Relaxed structures: ZnS

In ZnS, one S atom in 24 (site 1 of 3) was replaced by Se, Sb or Te. All runs used one cell of 48 atoms, in which the atoms and the lattice relaxed.

ZnS (P63mc), relaxed in PBE0 (our DFT code):
{"group": "P6_3mc", "cell": {"a": 3.831, "c": 18.789}, "sites": [["S", "2a", 0, 0, 0.3748], ["S", "2b", "1/3", "2/3", 0.0417], ["S", "2b", "1/3", "2/3", 0.7083], ["Zn", "2a", 0, 0, 0.4999], ["Zn", "2b", "1/3", "2/3", 0.1667], ["Zn", "2b", "1/3", "2/3", 0.8332]]}

Se substituting for S (site 1 of 3) in ZnS (P63mc), 1 in 24, relaxed in r2SCAN (our DFT code):
{"group": "P3m1", "cell": {"a": 7.635, "c": 18.728}, "sites": [["S", "1a", 0, 0, 0.6252], ["S", "1b", "1/3", "2/3", 0.4599], ["S", "1b", "1/3", "2/3", 0.7903], ["S", "1c", "2/3", "1/3", 0.2918], ["S", "1c", "2/3", "1/3", 0.9583], ["S", "3d", 0.1675, 0.335, 0.2932], ["S", "3d", 0.1678, 0.3355, 0.9567], ["S", "3d", 0.3334, 0.1667, 0.4584], ["S", "3d", 0.3336, 0.1668, 0.7915], ["S", "3d", 0.5001, 0.0002, 0.1251], ["S", "3d", 0.5003, 0.0006, 0.6252], ["Se", "1a", 0, 0, 0.1247], ["Zn", "1a", 0, 0, 0.5002], ["Zn", "1a", 0, 0, 0.9948], ["Zn", "1b", "1/3", "2/3", 0.3358], ["Zn", "1b", "1/3", "2/3", 0.6659], ["Zn", "1c", "2/3", "1/3", 0.167], ["Zn", "1c", "2/3", "1/3", 0.8334], ["Zn", "3d", 0.0004, 0.5002, 0.9999], ["Zn", "3d", 0.1672, 0.3345, 0.8322], ["Zn", "3d", 0.1714, 0.3429, 0.1689], ["Zn", "3d", 0.3334, 0.1667, 0.6668], ["Zn", "3d", 0.3337, 0.1668, 0.3336], ["Zn", "3d", 0.5004, 0.0009, 0.5004]]}

Se substituting for S (site 1 of 3) in ZnS (P63mc), 1 in 24, relaxed in PBEsol (our DFT code):
{"group": "P3m1", "cell": {"a": 7.589, "c": 18.613}, "sites": [["S", "1a", 0, 0, 0.6253], ["S", "1b", "1/3", "2/3", 0.46], ["S", "1b", "1/3", "2/3", 0.7902], ["S", "1c", "2/3", "1/3", 0.2918], ["S", "1c", "2/3", "1/3", 0.9583], ["S", "3d", 0.1675, 0.3351, 0.2933], ["S", "3d", 0.1678, 0.3356, 0.9567], ["S", "3d", 0.3334, 0.1667, 0.4584], ["S", "3d", 0.3336, 0.1668, 0.7915], ["S", "3d", 0.5002, 0.0003, 0.125], ["S", "3d", 0.5003, 0.0006, 0.6252], ["Se", "1a", 0, 0, 0.1246], ["Zn", "1a", 0, 0, 0.5002], ["Zn", "1a", 0, 0, 0.9947], ["Zn", "1b", "1/3", "2/3", 0.3359], ["Zn", "1b", "1/3", "2/3", 0.6658], ["Zn", "1c", "2/3", "1/3", 0.1671], ["Zn", "1c", "2/3", "1/3", 0.8334], ["Zn", "3d", 0.0003, 0.5002, 0.9998], ["Zn", "3d", 0.1673, 0.3345, 0.8322], ["Zn", "3d", 0.1716, 0.3432, 0.169], ["Zn", "3d", 0.3333, 0.1667, 0.6669], ["Zn", "3d", 0.3337, 0.1668, 0.3336], ["Zn", "3d", 0.5005, 0.001, 0.5004]]}

Se substituting for S (site 1 of 3) in ZnS (P63mc), 1 in 24, relaxed in r2SCAN+D3(BJ)-ATM (our DFT code):
{"group": "P3m1", "cell": {"a": 7.607, "c": 18.66}, "sites": [["S", "1a", 0, 0, 0.6252], ["S", "1b", "1/3", "2/3", 0.4599], ["S", "1b", "1/3", "2/3", 0.7903], ["S", "1c", "2/3", "1/3", 0.2917], ["S", "1c", "2/3", "1/3", 0.9583], ["S", "3d", 0.1675, 0.3351, 0.2933], ["S", "3d", 0.1678, 0.3356, 0.9567], ["S", "3d", 0.3334, 0.1667, 0.4584], ["S", "3d", 0.3336, 0.1668, 0.7915], ["S", "3d", 0.5001, 0.0002, 0.125], ["S", "3d", 0.5003, 0.0006, 0.6252], ["Se", "1a", 0, 0, 0.1246], ["Zn", "1a", 0, 0, 0.5002], ["Zn", "1a", 0, 0, 0.9948], ["Zn", "1b", "1/3", "2/3", 0.3358], ["Zn", "1b", "1/3", "2/3", 0.6658], ["Zn", "1c", "2/3", "1/3", 0.167], ["Zn", "1c", "2/3", "1/3", 0.8334], ["Zn", "3d", 0.0004, 0.5002, 0.9999], ["Zn", "3d", 0.1673, 0.3345, 0.8322], ["Zn", "3d", 0.1715, 0.3429, 0.1689], ["Zn", "3d", 0.3333, 0.1667, 0.6669], ["Zn", "3d", 0.3337, 0.1669, 0.3336], ["Zn", "3d", 0.5005, 0.0009, 0.5004]]}

Se substituting for S (site 1 of 3) in ZnS (P63mc), 1 in 24, relaxed in PBE0 (our DFT code):
{"group": "P3m1", "cell": {"a": 7.678, "c": 18.83}, "sites": [["S", "1a", 0, 0, 0.6253], ["S", "1b", "1/3", "2/3", 0.4599], ["S", "1b", "1/3", "2/3", 0.7904], ["S", "1c", "2/3", "1/3", 0.2918], ["S", "1c", "2/3", "1/3", 0.9583], ["S", "3d", 0.1675, 0.335, 0.2932], ["S", "3d", 0.1677, 0.3355, 0.9568], ["S", "3d", 0.3334, 0.1667, 0.4585], ["S", "3d", 0.3336, 0.1668, 0.7915], ["S", "3d", 0.5001, 0.0002, 0.1251], ["S", "3d", 0.5003, 0.0005, 0.6252], ["Se", "1a", 0, 0, 0.1247], ["Zn", "1a", 0, 0, 0.5002], ["Zn", "1a", 0, 0, 0.9949], ["Zn", "1b", "1/3", "2/3", 0.3357], ["Zn", "1b", "1/3", "2/3", 0.6658], ["Zn", "1c", "2/3", "1/3", 0.167], ["Zn", "1c", "2/3", "1/3", 0.8333], ["Zn", "3d", 0.0003, 0.5002, 0.9998], ["Zn", "3d", 0.1672, 0.3344, 0.8322], ["Zn", "3d", 0.1713, 0.3427, 0.1688], ["Zn", "3d", 0.3334, 0.1667, 0.6667], ["Zn", "3d", 0.3337, 0.1668, 0.3336], ["Zn", "3d", 0.5004, 0.0008, 0.5004]]}

Se substituting for S (site 1 of 3) in ZnS (P63mc), 1 in 24, relaxed in HSE06 (our DFT code):
{"group": "P3m1", "cell": {"a": 7.687, "c": 18.847}, "sites": [["S", "1a", 0, 0, 0.6253], ["S", "1b", "1/3", "2/3", 0.4599], ["S", "1b", "1/3", "2/3", 0.7904], ["S", "1c", "2/3", "1/3", 0.2918], ["S", "1c", "2/3", "1/3", 0.9584], ["S", "3d", 0.1675, 0.335, 0.2932], ["S", "3d", 0.1677, 0.3354, 0.9568], ["S", "3d", 0.3334, 0.1667, 0.4585], ["S", "3d", 0.3336, 0.1668, 0.7915], ["S", "3d", 0.5001, 0.0002, 0.1251], ["S", "3d", 0.5003, 0.0005, 0.6252], ["Se", "1a", 0, 0, 0.1247], ["Zn", "1a", 0, 0, 0.5002], ["Zn", "1a", 0, 0, 0.995], ["Zn", "1b", "1/3", "2/3", 0.3357], ["Zn", "1b", "1/3", "2/3", 0.6658], ["Zn", "1c", "2/3", "1/3", 0.1669], ["Zn", "1c", "2/3", "1/3", 0.8333], ["Zn", "3d", 0.0003, 0.5002, 0.9998], ["Zn", "3d", 0.1672, 0.3344, 0.8322], ["Zn", "3d", 0.1713, 0.3427, 0.1688], ["Zn", "3d", 0.3334, 0.1667, 0.6667], ["Zn", "3d", 0.3337, 0.1668, 0.3336], ["Zn", "3d", 0.5004, 0.0008, 0.5004]]}

Sb substituting for S (site 1 of 3) in ZnS (P63mc), 1 in 24, spin-polarized, relaxed in r2SCAN (our DFT code):
{"group": "P3m1", "cell": {"a": 7.642, "c": 18.884}, "sites": [["S", "1a", 0, 0, 0.6251], ["S", "1b", "1/3", "2/3", 0.4637], ["S", "1b", "1/3", "2/3", 0.7867], ["S", "1c", "2/3", "1/3", 0.2913], ["S", "1c", "2/3", "1/3", 0.9584], ["S", "3d", 0.0007, 0.5004, 0.1246], ["S", "3d", 0.1695, 0.339, 0.2969], ["S", "3d", 0.1696, 0.3393, 0.9527], ["S", "3d", 0.3336, 0.1668, 0.4588], ["S", "3d", 0.3343, 0.1672, 0.7906], ["S", "3d", 0.5009, 0.0018, 0.625], ["Sb", "1a", 0, 0, 0.1216], ["Zn", "1a", 0, 0, 0.5008], ["Zn", "1a", 0, 0, 0.9879], ["Zn", "1b", "1/3", "2/3", 0.3418], ["Zn", "1b", "1/3", "2/3", 0.6637], ["Zn", "1c", "2/3", "1/3", 0.1668], ["Zn", "1c", "2/3", "1/3", 0.8335], ["Zn", "3d", 0.0027, 0.5014, 0.9983], ["Zn", "3d", 0.1685, 0.337, 0.8297], ["Zn", "3d", 0.1773, 0.3545, 0.1742], ["Zn", "3d", 0.3335, 0.1667, 0.667], ["Zn", "3d", 0.3349, 0.1674, 0.3348], ["Zn", "3d", 0.5015, 0.0029, 0.5015]]}

Sb substituting for S (site 1 of 3) in ZnS (P63mc), 1 in 24, spin-polarized, relaxed in PBEsol (our DFT code):
{"group": "P3m1", "cell": {"a": 7.592, "c": 18.77}, "sites": [["S", "1a", 0, 0, 0.6251], ["S", "1b", "1/3", "2/3", 0.464], ["S", "1b", "1/3", "2/3", 0.7865], ["S", "1c", "2/3", "1/3", 0.2912], ["S", "1c", "2/3", "1/3", 0.9584], ["S", "3d", 0.0005, 0.5002, 0.1244], ["S", "3d", 0.1696, 0.3392, 0.2969], ["S", "3d", 0.1697, 0.3394, 0.9527], ["S", "3d", 0.3336, 0.1668, 0.4587], ["S", "3d", 0.3343, 0.1671, 0.7906], ["S", "3d", 0.501, 0.002, 0.625], ["Sb", "1a", 0, 0, 0.1213], ["Zn", "1a", 0, 0, 0.5009], ["Zn", "1a", 0, 0, 0.9874], ["Zn", "1b", "1/3", "2/3", 0.342], ["Zn", "1b", "1/3", "2/3", 0.6635], ["Zn", "1c", "2/3", "1/3", 0.1668], ["Zn", "1c", "2/3", "1/3", 0.8336], ["Zn", "3d", 0.0026, 0.5013, 0.9984], ["Zn", "3d", 0.1686, 0.3372, 0.8297], ["Zn", "3d", 0.1774, 0.3548, 0.1742], ["Zn", "3d", 0.3334, 0.1667, 0.6671], ["Zn", "3d", 0.3349, 0.1675, 0.3347], ["Zn", "3d", 0.5016, 0.0032, 0.5015]]}

Sb substituting for S (site 1 of 3) in ZnS (P63mc), 1 in 24, spin-polarized, relaxed in r2SCAN+D3(BJ)-ATM (our DFT code):
{"group": "P3m1", "cell": {"a": 7.612, "c": 18.816}, "sites": [["S", "1a", 0, 0, 0.6251], ["S", "1b", "1/3", "2/3", 0.4638], ["S", "1b", "1/3", "2/3", 0.7866], ["S", "1c", "2/3", "1/3", 0.2912], ["S", "1c", "2/3", "1/3", 0.9585], ["S", "3d", 0.0007, 0.5004, 0.1245], ["S", "3d", 0.1695, 0.3391, 0.2969], ["S", "3d", 0.1697, 0.3394, 0.9527], ["S", "3d", 0.3336, 0.1668, 0.4588], ["S", "3d", 0.3344, 0.1672, 0.7906], ["S", "3d", 0.501, 0.0019, 0.625], ["Sb", "1a", 0, 0, 0.1215], ["Zn", "1a", 0, 0, 0.5009], ["Zn", "1a", 0, 0, 0.9878], ["Zn", "1b", "1/3", "2/3", 0.3419], ["Zn", "1b", "1/3", "2/3", 0.6636], ["Zn", "1c", "2/3", "1/3", 0.1668], ["Zn", "1c", "2/3", "1/3", 0.8337], ["Zn", "3d", 0.0028, 0.5014, 0.9984], ["Zn", "3d", 0.1685, 0.337, 0.8296], ["Zn", "3d", 0.1773, 0.3547, 0.1742], ["Zn", "3d", 0.3334, 0.1667, 0.667], ["Zn", "3d", 0.335, 0.1675, 0.3347], ["Zn", "3d", 0.5015, 0.0031, 0.5015]]}

Te substituting for S (site 1 of 3) in ZnS (P63mc), 1 in 24, relaxed in r2SCAN (our DFT code):
{"group": "P3m1", "cell": {"a": 7.662, "c": 18.794}, "sites": [["S", "1a", 0, 0, 0.6253], ["S", "1b", "1/3", "2/3", 0.4626], ["S", "1b", "1/3", "2/3", 0.788], ["S", "1c", "2/3", "1/3", 0.2918], ["S", "1c", "2/3", "1/3", 0.9586], ["S", "3d", 0.1689, 0.3379, 0.2958], ["S", "3d", 0.1694, 0.3387, 0.9542], ["S", "3d", 0.3335, 0.1667, 0.4588], ["S", "3d", 0.3341, 0.167, 0.7911], ["S", "3d", 0.5, 0, 0.125], ["S", "3d", 0.5007, 0.0014, 0.6253], ["Te", "1a", 0, 0, 0.1237], ["Zn", "1a", 0, 0, 0.5005], ["Zn", "1a", 0, 0, 0.9869], ["Zn", "1b", "1/3", "2/3", 0.3397], ["Zn", "1b", "1/3", "2/3", 0.6642], ["Zn", "1c", "2/3", "1/3", 0.167], ["Zn", "1c", "2/3", "1/3", 0.8334], ["Zn", "3d", 0.0012, 0.5006, 0.9995], ["Zn", "3d", 0.1681, 0.3363, 0.8303], ["Zn", "3d", 0.1782, 0.3564, 0.1722], ["Zn", "3d", 0.3334, 0.1667, 0.6667], ["Zn", "3d", 0.3344, 0.1672, 0.3341], ["Zn", "3d", 0.5011, 0.0023, 0.5009]]}

Te substituting for S (site 1 of 3) in ZnS (P63mc), 1 in 24, relaxed in PBEsol (our DFT code):
{"group": "P3m1", "cell": {"a": 7.615, "c": 18.677}, "sites": [["S", "1a", 0, 0, 0.6254], ["S", "1b", "1/3", "2/3", 0.4628], ["S", "1b", "1/3", "2/3", 0.7879], ["S", "1c", "2/3", "1/3", 0.2918], ["S", "1c", "2/3", "1/3", 0.9586], ["S", "3d", 0.1689, 0.3379, 0.2958], ["S", "3d", 0.1695, 0.3389, 0.9543], ["S", "3d", 0.3334, 0.1667, 0.4588], ["S", "3d", 0.3341, 0.167, 0.7911], ["S", "3d", 0.5002, 0.0004, 0.1249], ["S", "3d", 0.5008, 0.0015, 0.6253], ["Te", "1a", 0, 0, 0.1235], ["Zn", "1a", 0, 0, 0.5005], ["Zn", "1a", 0, 0, 0.9867], ["Zn", "1b", "1/3", "2/3", 0.3398], ["Zn", "1b", "1/3", "2/3", 0.664], ["Zn", "1c", "2/3", "1/3", 0.1671], ["Zn", "1c", "2/3", "1/3", 0.8335], ["Zn", "3d", 0.0011, 0.5006, 0.9995], ["Zn", "3d", 0.1682, 0.3364, 0.8303], ["Zn", "3d", 0.1784, 0.3568, 0.1722], ["Zn", "3d", 0.3334, 0.1667, 0.6668], ["Zn", "3d", 0.3344, 0.1672, 0.3341], ["Zn", "3d", 0.5012, 0.0024, 0.5009]]}

Te substituting for S (site 1 of 3) in ZnS (P63mc), 1 in 24, relaxed in r2SCAN+D3(BJ)-ATM (our DFT code):
{"group": "P3m1", "cell": {"a": 7.633, "c": 18.725}, "sites": [["S", "1a", 0, 0, 0.6253], ["S", "1b", "1/3", "2/3", 0.4627], ["S", "1b", "1/3", "2/3", 0.7879], ["S", "1c", "2/3", "1/3", 0.2917], ["S", "1c", "2/3", "1/3", 0.9586], ["S", "3d", 0.169, 0.3379, 0.2958], ["S", "3d", 0.1694, 0.3389, 0.9542], ["S", "3d", 0.3335, 0.1667, 0.4588], ["S", "3d", 0.3341, 0.167, 0.7911], ["S", "3d", 0.5001, 0.0001, 0.1249], ["S", "3d", 0.5008, 0.0015, 0.6253], ["Te", "1a", 0, 0, 0.1236], ["Zn", "1a", 0, 0, 0.5005], ["Zn", "1a", 0, 0, 0.9867], ["Zn", "1b", "1/3", "2/3", 0.3398], ["Zn", "1b", "1/3", "2/3", 0.6641], ["Zn", "1c", "2/3", "1/3", 0.1669], ["Zn", "1c", "2/3", "1/3", 0.8335], ["Zn", "3d", 0.0012, 0.5006, 0.9995], ["Zn", "3d", 0.1682, 0.3364, 0.8303], ["Zn", "3d", 0.1783, 0.3566, 0.1723], ["Zn", "3d", 0.3334, 0.1667, 0.6668], ["Zn", "3d", 0.3344, 0.1672, 0.3341], ["Zn", "3d", 0.5012, 0.0024, 0.5009]]}

Te substituting for S (site 1 of 3) in ZnS (P63mc), 1 in 24, relaxed in PBE0 (our DFT code):
{"group": "P3m1", "cell": {"a": 7.705, "c": 18.895}, "sites": [["S", "1a", 0, 0, 0.6253], ["S", "1b", "1/3", "2/3", 0.4625], ["S", "1b", "1/3", "2/3", 0.7881], ["S", "1c", "2/3", "1/3", 0.2919], ["S", "1c", "2/3", "1/3", 0.9585], ["S", "3d", 0.1689, 0.3377, 0.2957], ["S", "3d", 0.1693, 0.3386, 0.9544], ["S", "3d", 0.3335, 0.1667, 0.4589], ["S", "3d", 0.334, 0.167, 0.791], ["S", "3d", 0.5, 0.0001, 0.125], ["S", "3d", 0.5007, 0.0013, 0.6253], ["Te", "1a", 0, 0, 0.1237], ["Zn", "1a", 0, 0, 0.5005], ["Zn", "1a", 0, 0, 0.987], ["Zn", "1b", "1/3", "2/3", 0.3395], ["Zn", "1b", "1/3", "2/3", 0.6642], ["Zn", "1c", "2/3", "1/3", 0.167], ["Zn", "1c", "2/3", "1/3", 0.8333], ["Zn", "3d", 0.0011, 0.5005, 0.9994], ["Zn", "3d", 0.1681, 0.3362, 0.8303], ["Zn", "3d", 0.1781, 0.3561, 0.172], ["Zn", "3d", 0.3334, 0.1667, 0.6666], ["Zn", "3d", 0.3343, 0.1672, 0.3342], ["Zn", "3d", 0.5011, 0.0022, 0.5009]]}

Te substituting for S (site 1 of 3) in ZnS (P63mc), 1 in 24, relaxed in HSE06 (our DFT code):
{"group": "P3m1", "cell": {"a": 7.713, "c": 18.913}, "sites": [["S", "1a", 0, 0, 0.6253], ["S", "1b", "1/3", "2/3", 0.4625], ["S", "1b", "1/3", "2/3", 0.7882], ["S", "1c", "2/3", "1/3", 0.2919], ["S", "1c", "2/3", "1/3", 0.9585], ["S", "3d", 0.1689, 0.3377, 0.2957], ["S", "3d", 0.1693, 0.3386, 0.9544], ["S", "3d", 0.3335, 0.1667, 0.4589], ["S", "3d", 0.334, 0.167, 0.791], ["S", "3d", 0.5, 0.0001, 0.125], ["S", "3d", 0.5007, 0.0013, 0.6253], ["Te", "1a", 0, 0, 0.1237], ["Zn", "1a", 0, 0, 0.5005], ["Zn", "1a", 0, 0, 0.9871], ["Zn", "1b", "1/3", "2/3", 0.3394], ["Zn", "1b", "1/3", "2/3", 0.6642], ["Zn", "1c", "2/3", "1/3", 0.167], ["Zn", "1c", "2/3", "1/3", 0.8333], ["Zn", "3d", 0.0011, 0.5005, 0.9994], ["Zn", "3d", 0.1681, 0.3362, 0.8303], ["Zn", "3d", 0.178, 0.3561, 0.172], ["Zn", "3d", 0.3334, 0.1667, 0.6666], ["Zn", "3d", 0.3343, 0.1672, 0.3342], ["Zn", "3d", 0.5011, 0.0021, 0.5009]]}

Te substituting for S (site 1 of 3) in ZnS (P63mc), 1 in 24, relaxed in LDA (CP2K):
{"group": "P3m1", "cell": {"a": 7.546, "c": 18.52}, "sites": [["S", "1a", 0, 0, 0.6254], ["S", "1b", "1/3", "2/3", 0.4629], ["S", "1b", "1/3", "2/3", 0.7878], ["S", "1c", "2/3", "1/3", 0.2918], ["S", "1c", "2/3", "1/3", 0.9585], ["S", "3d", 0.169, 0.338, 0.2958], ["S", "3d", 0.1695, 0.339, 0.9541], ["S", "3d", 0.3334, 0.1667, 0.4588], ["S", "3d", 0.3341, 0.167, 0.7911], ["S", "3d", 0.5003, 0.0005, 0.1248], ["S", "3d", 0.5008, 0.0016, 0.6253], ["Te", "1a", 0, 0, 0.1236], ["Zn", "1a", 0, 0, 0.5006], ["Zn", "1a", 0, 0, 0.9865], ["Zn", "1b", "1/3", "2/3", 0.3399], ["Zn", "1b", "1/3", "2/3", 0.6641], ["Zn", "1c", "2/3", "1/3", 0.1672], ["Zn", "1c", "2/3", "1/3", 0.8335], ["Zn", "3d", 0.0012, 0.5006, 0.9994], ["Zn", "3d", 0.1682, 0.3364, 0.8302], ["Zn", "3d", 0.1788, 0.3576, 0.1723], ["Zn", "3d", 0.3334, 0.1667, 0.6669], ["Zn", "3d", 0.3344, 0.1672, 0.3342], ["Zn", "3d", 0.5013, 0.0025, 0.501]]}
